Relaxed structures: PuSe

In PuSe, a fraction x of the Se atoms was replaced by S. Every composition used one cell of 8 atoms with 4 of these sites, and the atoms and the lattice relaxed.

PuSe (Fm-3m), spin-polarized, relaxed in rVV10 (our DFT code):
{"group": "Fm-3m", "cell": {"a": 5.95}, "sites": [["Pu", "4a", 0, 0, 0], ["Se", "4b", 0, 0, 0.5]]}

PuSe (Fm-3m), spin-polarized, relaxed in rMS-RPBEl (VASP):
{"group": "Fm-3m", "cell": {"a": 5.832}, "sites": [["Pu", "4a", 0, 0, 0], ["Se", "4b", 0, 0, 0.5]]}

Pu4Se3S (Pm-3m), spin-polarized, relaxed in r2SCAN (our DFT code):
{"group": "Pm-3m", "cell": {"a": 5.878}, "sites": [["Pu", "1a", 0, 0, 0], ["Pu", "3c", 0, 0.5, 0.5], ["S", "1b", 0.5, 0.5, 0.5], ["Se", "3d", 0, 0, 0.5]]}

Pu2SeS (P4/mmm), spin-polarized, relaxed in PBEsol (our DFT code):
{"group": "P4/mmm", "cell": {"a": 3.995, "c": 5.65}, "sites": [["Pu", "1a", 0, 0, 0], ["Pu", "1d", 0.5, 0.5, 0.5], ["S", "1b", 0, 0, 0.5], ["Se", "1c", 0.5, 0.5, 0]]}

Pu2SeS (P4/mmm), spin-polarized, relaxed in r2SCAN (our DFT code):
{"group": "P4/mmm", "cell": {"a": 4.111, "c": 5.815}, "sites": [["Pu", "1a", 0, 0, 0], ["Pu", "1d", 0.5, 0.5, 0.5], ["S", "1b", 0, 0, 0.5], ["Se", "1c", 0.5, 0.5, 0]]}

Pu2SeS (P4/mmm), spin-polarized, relaxed in rMS-RPBEl (VASP):
{"group": "P4/mmm", "cell": {"a": 4.04, "c": 5.714}, "sites": [["Pu", "1a", 0, 0, 0], ["Pu", "1d", 0.5, 0.5, 0.5], ["S", "1b", 0, 0, 0.5], ["Se", "1c", 0.5, 0.5, 0]]}

PuS (Fm-3m), spin-polarized, relaxed in rVV10 (our DFT code):
{"group": "Fm-3m", "cell": {"a": 5.684}, "sites": [["Pu", "4a", 0, 0, 0], ["S", "4b", 0, 0, 0.5]]}

PuS (Fm-3m), spin-polarized, relaxed in r2SCAN (our DFT code):
{"group": "Fm-3m", "cell": {"a": 5.658}, "sites": [["Pu", "4a", 0, 0, 0], ["S", "4b", 0, 0, 0.5]]}

PuS (Fm-3m), spin-polarized, relaxed in rMS-RPBEl (VASP):
{"group": "Fm-3m", "cell": {"a": 5.578}, "sites": [["Pu", "4a", 0, 0, 0], ["S", "4b", 0, 0, 0.5]]}
